Relaxed structures: Ta5Nb3C8

In Ta5Nb3C8, one Ta atom in 10 (site 2 of 2) was replaced by Hf or Pb. All runs used one cell of 32 atoms, in which the atoms and the lattice relaxed.

Ta5Nb3C8 (P4/mmm), relaxed in r2SCAN (our DFT code):
{"group": "P4/mmm", "cell": {"a": 6.32, "c": 4.47}, "sites": [["C", "1b", 0, 0, 0.5], ["C", "1d", 0.5, 0.5, 0.5], ["C", "2e", 0, 0.5, 0.5], ["C", "4j", 0.2481, 0.2481, 0], ["Nb", "1c", 0.5, 0.5, 0], ["Nb", "2f", 0, 0.5, 0], ["Ta", "1a", 0, 0, 0], ["Ta", "4k", 0.2512, 0.2512, 0.5]]}

Ta5Nb3C8 (P4/mmm), relaxed in PBEsol (our DFT code):
{"group": "P4/mmm", "cell": {"a": 6.284, "c": 4.444}, "sites": [["C", "1b", 0, 0, 0.5], ["C", "1d", 0.5, 0.5, 0.5], ["C", "2e", 0, 0.5, 0.5], ["C", "4j", 0.2486, 0.2486, 0], ["Nb", "1c", 0.5, 0.5, 0], ["Nb", "2f", 0, 0.5, 0], ["Ta", "1a", 0, 0, 0], ["Ta", "4k", 0.2508, 0.2508, 0.5]]}

Ta5Nb3C8 (P4/mmm), relaxed in SOGGA (VASP):
{"group": "P4/mmm", "cell": {"a": 6.272, "c": 4.436}, "sites": [["C", "1b", 0, 0, 0.5], ["C", "1d", 0.5, 0.5, 0.5], ["C", "2e", 0, 0.5, 0.5], ["C", "4j", 0.2489, 0.2489, 0], ["Nb", "1c", 0.5, 0.5, 0], ["Nb", "2f", 0, 0.5, 0], ["Ta", "1a", 0, 0, 0], ["Ta", "4k", 0.2508, 0.2508, 0.5]]}

Ta5Nb3C8 (P4/mmm), relaxed in r2SCAN+SOC (our DFT code):
{"group": "P4/mmm", "cell": {"a": 6.319, "c": 4.469}, "sites": [["C", "1b", 0, 0, 0.5], ["C", "1d", 0.5, 0.5, 0.5], ["C", "2e", 0, 0.5, 0.5], ["C", "4j", 0.248, 0.248, 0], ["Nb", "1c", 0.5, 0.5, 0], ["Nb", "2f", 0, 0.5, 0], ["Ta", "1a", 0, 0, 0], ["Ta", "4k", 0.2512, 0.2512, 0.5]]}

Ta5Nb3C8 (P4/mmm), relaxed in HSE06 (our DFT code):
{"group": "P4/mmm", "cell": {"a": 6.294, "c": 4.452}, "sites": [["C", "1b", 0, 0, 0.5], ["C", "1d", 0.5, 0.5, 0.5], ["C", "2e", 0, 0.5, 0.5], ["C", "4j", 0.2485, 0.2485, 0], ["Nb", "1c", 0.5, 0.5, 0], ["Nb", "2f", 0, 0.5, 0], ["Ta", "1a", 0, 0, 0], ["Ta", "4k", 0.2515, 0.2515, 0.5]]}

Hf substituting for Ta (site 2 of 2) in Ta5Nb3C8 (P4/mmm), 1 in 10, relaxed in r2SCAN (our DFT code):
{"group": "I4/mmm", "cell": {"a": 8.959, "c": 8.958}, "sites": [["C", "4d", 0, 0.5, 0.25], ["C", "4e", 0, 0, 0.2527], ["C", "8f", 0.25, 0.25, 0.25], ["C", "8i", 0, 0.2511, 0], ["C", "8j", 0, 0.2481, 0.5], ["Hf", "2a", 0, 0, 0], ["Nb", "4c", 0, 0.5, 0], ["Nb", "8h", 0.2492, 0.2492, 0.5], ["Ta", "2b", 0, 0, 0.5], ["Ta", "16n", 0, 0.2519, 0.2505]]}

Hf substituting for Ta (site 2 of 2) in Ta5Nb3C8 (P4/mmm), 1 in 10, relaxed in PBEsol (our DFT code):
{"group": "I4/mmm", "cell": {"a": 8.906, "c": 8.906}, "sites": [["C", "4d", 0, 0.5, 0.25], ["C", "4e", 0, 0, 0.2526], ["C", "8f", 0.25, 0.25, 0.25], ["C", "8i", 0, 0.2514, 0], ["C", "8j", 0, 0.2485, 0.5], ["Hf", "2a", 0, 0, 0], ["Nb", "4c", 0, 0.5, 0], ["Nb", "8h", 0.2494, 0.2494, 0.5], ["Ta", "2b", 0, 0, 0.5], ["Ta", "16n", 0, 0.2514, 0.2504]]}

Hf substituting for Ta (site 2 of 2) in Ta5Nb3C8 (P4/mmm), 1 in 10, relaxed in SOGGA (VASP):
{"group": "I4/mmm", "cell": {"a": 8.888, "c": 8.888}, "sites": [["C", "4d", 0, 0.5, 0.25], ["C", "4e", 0, 0, 0.2524], ["C", "8f", 0.25, 0.25, 0.25], ["C", "8i", 0, 0.2515, 0], ["C", "8j", 0, 0.2488, 0.5], ["Hf", "2a", 0, 0, 0], ["Nb", "4c", 0, 0.5, 0], ["Nb", "8h", 0.2494, 0.2494, 0.5], ["Ta", "2b", 0, 0, 0.5], ["Ta", "16n", 0, 0.2513, 0.2504]]}

Hf substituting for Ta (site 2 of 2) in Ta5Nb3C8 (P4/mmm), 1 in 10, relaxed in r2SCAN+SOC (our DFT code):
{"group": "I4/mmm", "cell": {"a": 8.956, "c": 8.955}, "sites": [["C", "4d", 0, 0.5, 0.25], ["C", "4e", 0, 0, 0.2527], ["C", "8f", 0.25, 0.25, 0.25], ["C", "8i", 0, 0.251, 0], ["C", "8j", 0, 0.248, 0.5], ["Hf", "2a", 0, 0, 0], ["Nb", "4c", 0, 0.5, 0], ["Nb", "8h", 0.2493, 0.2493, 0.5], ["Ta", "2b", 0, 0, 0.5], ["Ta", "16n", 0, 0.2519, 0.2505]]}

Hf substituting for Ta (site 2 of 2) in Ta5Nb3C8 (P4/mmm), 1 in 10, relaxed in HSE06 (our DFT code):
{"group": "I4/mmm", "cell": {"a": 8.923, "c": 8.92}, "sites": [["C", "4d", 0, 0.5, 0.25], ["C", "4e", 0, 0, 0.2528], ["C", "8f", 0.25, 0.25, 0.25], ["C", "8i", 0, 0.2516, 0], ["C", "8j", 0, 0.2485, 0.5], ["Hf", "2a", 0, 0, 0], ["Nb", "4c", 0, 0.5, 0], ["Nb", "8h", 0.2487, 0.2487, 0.5], ["Ta", "2b", 0, 0, 0.5], ["Ta", "16n", 0, 0.2522, 0.2508]]}

Pb substituting for Ta (site 2 of 2) in Ta5Nb3C8 (P4/mmm), 1 in 10, relaxed in r2SCAN (our DFT code):
{"group": "I4/mmm", "cell": {"a": 9.02, "c": 9.018}, "sites": [["C", "4d", 0, 0.5, 0.25], ["C", "4e", 0, 0, 0.2606], ["C", "8f", 0.25, 0.25, 0.25], ["C", "8i", 0, 0.2589, 0], ["C", "8j", 0, 0.2483, 0.5], ["Nb", "4c", 0, 0.5, 0], ["Nb", "8h", 0.2438, 0.2438, 0.5], ["Pb", "2a", 0, 0, 0], ["Ta", "2b", 0, 0, 0.5], ["Ta", "16n", 0, 0.2561, 0.2549]]}

Pb substituting for Ta (site 2 of 2) in Ta5Nb3C8 (P4/mmm), 1 in 10, relaxed in PBEsol (our DFT code):
{"group": "I4/mmm", "cell": {"a": 8.964, "c": 8.964}, "sites": [["C", "4d", 0, 0.5, 0.25], ["C", "4e", 0, 0, 0.2599], ["C", "8f", 0.25, 0.25, 0.25], ["C", "8i", 0, 0.2585, 0], ["C", "8j", 0, 0.2487, 0.5], ["Nb", "4c", 0, 0.5, 0], ["Nb", "8h", 0.2443, 0.2443, 0.5], ["Pb", "2a", 0, 0, 0], ["Ta", "2b", 0, 0, 0.5], ["Ta", "16n", 0, 0.2556, 0.2546]]}

Pb substituting for Ta (site 2 of 2) in Ta5Nb3C8 (P4/mmm), 1 in 10, relaxed in SOGGA (VASP):
{"group": "I4/mmm", "cell": {"a": 8.944, "c": 8.943}, "sites": [["C", "4d", 0, 0.5, 0.25], ["C", "4e", 0, 0, 0.2593], ["C", "8f", 0.25, 0.25, 0.25], ["C", "8i", 0, 0.2582, 0], ["C", "8j", 0, 0.2489, 0.5], ["Nb", "4c", 0, 0.5, 0], ["Nb", "8h", 0.2444, 0.2444, 0.5], ["Pb", "2a", 0, 0, 0], ["Ta", "2b", 0, 0, 0.5], ["Ta", "16n", 0, 0.2555, 0.2545]]}

Pb substituting for Ta (site 2 of 2) in Ta5Nb3C8 (P4/mmm), 1 in 10, relaxed in r2SCAN+SOC (our DFT code):
{"group": "I4/mmm", "cell": {"a": 9.016, "c": 9.013}, "sites": [["C", "4d", 0, 0.5, 0.25], ["C", "4e", 0, 0, 0.2604], ["C", "8f", 0.25, 0.25, 0.25], ["C", "8i", 0, 0.2586, 0], ["C", "8j", 0, 0.2483, 0.5], ["Nb", "4c", 0, 0.5, 0], ["Nb", "8h", 0.2438, 0.2438, 0.5], ["Pb", "2a", 0, 0, 0], ["Ta", "2b", 0, 0, 0.5], ["Ta", "16n", 0, 0.2562, 0.2549]]}

Pb substituting for Ta (site 2 of 2) in Ta5Nb3C8 (P4/mmm), 1 in 10, relaxed in HSE06 (our DFT code):
{"group": "I4/mmm", "cell": {"a": 8.976, "c": 8.971}, "sites": [["C", "4d", 0, 0.5, 0.25], ["C", "4e", 0, 0, 0.2592], ["C", "8f", 0.25, 0.25, 0.25], ["C", "8i", 0, 0.2581, 0], ["C", "8j", 0, 0.2486, 0.5], ["Nb", "4c", 0, 0.5, 0], ["Nb", "8h", 0.2435, 0.2435, 0.5], ["Pb", "2a", 0, 0, 0], ["Ta", "2b", 0, 0, 0.5], ["Ta", "16n", 0, 0.2562, 0.2547]]}
